Relaxed structures: YCuO2

In YCuO2, one Cu atom in 7 was replaced by Co, Ag or Cd. All runs used one cell of 28 atoms, in which the atoms and the lattice relaxed.

YCuO2 (R-3m), relaxed in r2SCAN:
{"group": "R-3m", "cell": {"a": 3.533, "c": 17.0}, "sites": [["Cu", "3b", 0, 0, 0.5], ["O", "6c", 0, 0, 0.3936], ["Y", "3a", 0, 0, 0]]}

YCuO2 (R-3m), relaxed in r2SCAN+rVV10:
{"group": "R-3m", "cell": {"a": 3.519, "c": 16.98}, "sites": [["Cu", "3b", 0, 0, 0.5], ["O", "6c", 0, 0, 0.3936], ["Y", "3a", 0, 0, 0]]}

Co substituting for Cu in YCuO2 (R-3m), 1 in 7, spin-polarized, relaxed in r2SCAN:
{"group": "R-3", "cell": {"a": 9.359, "c": 16.976}, "sites": [["Co", "3b", 0, 0, 0.5], ["Cu", "18f", 0.0485, 0.2395, 0.1668], ["O", "6c", 0, 0, 0.3939], ["O", "18f", 0.0473, 0.2374, 0.2735], ["O", "18f", 0.0473, 0.2379, 0.0602], ["Y", "3a", 0, 0, 0], ["Y", "18f", 0.0476, 0.2389, 0.6667]]}

Co substituting for Cu in YCuO2 (R-3m), 1 in 7, spin-polarized, relaxed in PBEsol:
{"group": "R-3", "cell": {"a": 9.318, "c": 16.819}, "sites": [["Co", "3a", 0, 0, 0], ["Cu", "18f", 0.049, 0.8087, 0.667], ["O", "6c", 0, 0, 0.1051], ["O", "18f", 0.0466, 0.809, 0.5598], ["O", "18f", 0.0469, 0.8108, 0.7742], ["Y", "3b", 0, 0, 0.5], ["Y", "18f", 0.0475, 0.8081, 0.1661]]}

Co substituting for Cu in YCuO2 (R-3m), 1 in 7, spin-polarized, relaxed in r2SCAN+rVV10:
{"group": "R-3", "cell": {"a": 9.324, "c": 16.953}, "sites": [["Co", "3a", 0, 0, 0], ["Cu", "18f", 0.0484, 0.809, 0.6668], ["O", "6c", 0, 0, 0.106], ["O", "18f", 0.0472, 0.81, 0.7735], ["O", "18f", 0.0473, 0.8094, 0.5602], ["Y", "3b", 0, 0, 0.5], ["Y", "18f", 0.0476, 0.8087, 0.1667]]}

Ag substituting for Cu in YCuO2 (R-3m), 1 in 7, relaxed in r2SCAN:
{"group": "R-3", "cell": {"a": 9.328, "c": 17.215}, "sites": [["Ag", "3b", 0, 0, 0.5], ["Cu", "18f", 0.0547, 0.2475, 0.1656], ["O", "6c", 0, 0, 0.3814], ["O", "18f", 0.0503, 0.2478, 0.2707], ["O", "18f", 0.0544, 0.2404, 0.0604], ["Y", "3a", 0, 0, 0], ["Y", "18f", 0.0478, 0.2385, 0.6731]]}

Ag substituting for Cu in YCuO2 (R-3m), 1 in 7, relaxed in PBEsol:
{"group": "R-3", "cell": {"a": 9.281, "c": 17.084}, "sites": [["Ag", "3b", 0, 0, 0.5], ["Cu", "18f", 0.0543, 0.2469, 0.1656], ["O", "6c", 0, 0, 0.3819], ["O", "18f", 0.05, 0.2474, 0.2711], ["O", "18f", 0.0544, 0.2402, 0.0601], ["Y", "3a", 0, 0, 0], ["Y", "18f", 0.0478, 0.2386, 0.673]]}

Ag substituting for Cu in YCuO2 (R-3m), 1 in 7, relaxed in r2SCAN+rVV10:
{"group": "R-3", "cell": {"a": 9.29, "c": 17.191}, "sites": [["Ag", "3b", 0, 0, 0.5], ["Cu", "18f", 0.0554, 0.2484, 0.1655], ["O", "6c", 0, 0, 0.3814], ["O", "18f", 0.0504, 0.2483, 0.2706], ["O", "18f", 0.055, 0.2406, 0.0604], ["Y", "3a", 0, 0, 0], ["Y", "18f", 0.0478, 0.2385, 0.6735]]}

Cd substituting for Cu in YCuO2 (R-3m), 1 in 7, spin-polarized, relaxed in r2SCAN:
{"group": "R-3", "cell": {"a": 9.295, "c": 17.384}, "sites": [["Cd", "3b", 0, 0, 0.5], ["Cu", "18f", 0.0651, 0.2621, 0.1649], ["O", "6c", 0, 0, 0.3737], ["O", "18f", 0.0527, 0.2555, 0.2691], ["O", "18f", 0.0598, 0.2423, 0.0605], ["Y", "3a", 0, 0, 0], ["Y", "18f", 0.0479, 0.239, 0.6779]]}

Cd substituting for Cu in YCuO2 (R-3m), 1 in 7, spin-polarized, relaxed in PBEsol:
{"group": "R-3", "cell": {"a": 9.235, "c": 17.273}, "sites": [["Cd", "3b", 0, 0, 0.5], ["Cu", "18f", 0.0665, 0.4682, 0.8314], ["O", "6c", 0, 0, 0.3735], ["O", "18f", 0.0529, 0.2561, 0.2692], ["O", "18f", 0.061, 0.2429, 0.0604], ["Y", "3a", 0, 0, 0], ["Y", "18f", 0.0479, 0.239, 0.6785]]}

Cd substituting for Cu in YCuO2 (R-3m), 1 in 7, spin-polarized, relaxed in r2SCAN+rVV10:
{"group": "R-3", "cell": {"a": 9.255, "c": 17.355}, "sites": [["Cd", "3a", 0, 0, 0], ["Cu", "18f", 0.0661, 0.8029, 0.6648], ["O", "6c", 0, 0, 0.1263], ["O", "18f", 0.0528, 0.7965, 0.7691], ["O", "18f", 0.0608, 0.8181, 0.5606], ["Y", "3b", 0, 0, 0.5], ["Y", "18f", 0.048, 0.809, 0.1785]]}
